Relaxed structures: InGaSb2

The amount of Cd in InGaSb2 was varied, by putting it in place of one Ga atom (site 1 of 3) in cells of 36 and 24 atoms. In each cell the atoms and the lattice relaxed.

InGaSb2 (Cm), relaxed in LDA (VASP):
{"group": "Cm", "cell": {"a": 14.655, "b": 4.422, "c": 12.549, "beta": 115.18}, "sites": [["Ga", "2a", 0.0013, 0, 0.4999], ["Ga", "2a", 0.1686, 0.5, 0.3428], ["Ga", "2a", 0.3331, 0, 0.6569], ["In", "2a", 0.1649, 0.5, 0.8243], ["In", "2a", 0.3338, 0, 0.1764], ["In", "2a", 0.4996, 0.5, 0.0007], ["Sb", "2a", 0.0076, 0.5, 0.3867], ["Sb", "2a", 0.1643, 0, 0.2231], ["Sb", "2a", 0.169, 0, 0.6938], ["Sb", "2a", 0.3287, 0.5, 0.0424], ["Sb", "2a", 0.3375, 0.5, 0.5404], ["Sb", "2a", 0.4917, 0, 0.8626]]}

InGaSb2 (Cm), relaxed in LAK (VASP):
{"group": "Cm", "cell": {"a": 15.194, "b": 4.58, "c": 13.01, "beta": 115.18}, "sites": [["Ga", "2a", 0.0027, 0, 0.5013], ["Ga", "2a", 0.1688, 0.5, 0.3418], ["Ga", "2a", 0.3324, 0, 0.6571], ["In", "2a", 0.1642, 0.5, 0.8249], ["In", "2a", 0.335, 0, 0.1764], ["In", "2a", 0.4981, 0.5, 0.9998], ["Sb", "2a", 0.0082, 0.5, 0.3869], ["Sb", "2a", 0.1647, 0, 0.2217], ["Sb", "2a", 0.1691, 0, 0.6952], ["Sb", "2a", 0.3284, 0.5, 0.0424], ["Sb", "2a", 0.3372, 0.5, 0.54], ["Sb", "2a", 0.4911, 0, 0.8623]]}

Cd substituting for Ga (site 1 of 3) in InGaSb2 (Cm), 11.1% Cd, relaxed in LDA (VASP):
36
Lattice="-7.3354 -6.6327 0.0208 -7.3354 6.6327 0.0208 5.3669 0 -11.4151" pbc="T T T"
Sb -2.59 -4.427 -9.821
Sb -2.604 0 -9.834
Sb -2.59 4.427 -9.821
In -5.341 -4.419 -9.384
In -5.342 0 -9.385
In -5.341 4.419 -9.384
Sb -6.085 -2.205 -7.88
Sb 1.211 0 -7.924
Sb -6.085 2.205 -7.88
Ga -8.698 -2.185 -7.473
Ga -1.386 0 -7.493
Ga -8.698 2.185 -7.473
Sb -2.019 -2.231 -6.165
Sb -9.434 0 -6.184
Sb -2.019 2.231 -6.165
Ga -4.624 -2.206 -5.683
Ga 2.65 0 -5.733
Ga -4.624 2.206 -5.683
Sb -5.364 -4.418 -4.4
Sb -5.286 0 -4.411
Sb -5.364 4.418 -4.4
Ga -0.628 -2.2 -3.891
Cd -7.968 0 -3.868
Ga -0.628 2.2 -3.891
Sb -8.572 -2.288 -2.484
Sb -1.177 0 -2.535
Sb -8.572 2.288 -2.484
In -3.956 -4.383 -1.991
In -3.91 0 -2.012
In -3.956 4.383 -1.991
Sb -4.633 -2.184 -0.46
Sb -11.911 0 -0.467
Sb -4.633 2.184 -0.46
In -7.365 -2.227 0.016
In -14.641 0 0.039
In -7.365 2.227 0.016

Cd substituting for Ga (site 1 of 3) in InGaSb2 (Cm), 16.7% Cd, relaxed in LDA (VASP):
24
Lattice="-7.3494 2.193 0.03 0.0112 8.809 0.009 -1.9651 -2.2163 -11.4421" pbc="T T T"
In -1.999 -2.18 -11.401
Sb -2.6 4.355 -9.898
Sb -2.587 0.023 -9.817
In -5.335 -0.006 -9.414
In -5.342 4.374 -9.431
Sb -6.104 2.187 -7.887
Sb -6.101 6.584 -7.924
Ga -1.36 4.395 -7.573
Ga -1.366 -0.012 -7.493
Sb -2.065 6.566 -6.25
Sb -2.014 2.216 -6.172
Ga -4.625 2.194 -5.698
Ga -4.641 6.597 -5.733
Sb -5.374 4.401 -4.403
Sb -5.274 8.794 -4.418
Ga -7.975 4.399 -3.862
Cd -7.961 8.807 -3.893
Sb -1.202 0.059 -2.478
Sb -1.246 4.349 -2.509
In -3.963 4.359 -1.991
In -3.913 8.832 -2.002
Sb -4.601 6.603 -0.481
Sb -4.659 2.182 -0.427
In -7.337 6.564 -0.012
